Relaxed structures: In2Ge2O7

In In2Ge2O7, every Ge atom was replaced by Si or Hf. Each began in the structure of In2Ge2O7, and the atoms and the lattice relaxed within its symmetry.

In2Si2O7 (C2/m), held on the lattice of In2Ge2O7, relaxed in PBEsol (VASP):
{"group": "C2/m", "cell": {"a": 6.658, "b": 8.869, "c": 4.961, "beta": 102.07}, "sites": [["In", "4g", 0, 0.3114, 0], ["O", "2c", 0, 0, 0.5], ["O", "4i", 0.11, 0.5, 0.2902], ["O", "8j", 0.2332, 0.1537, 0.2155], ["Si", "4i", 0.2217, 0, 0.4079]]}
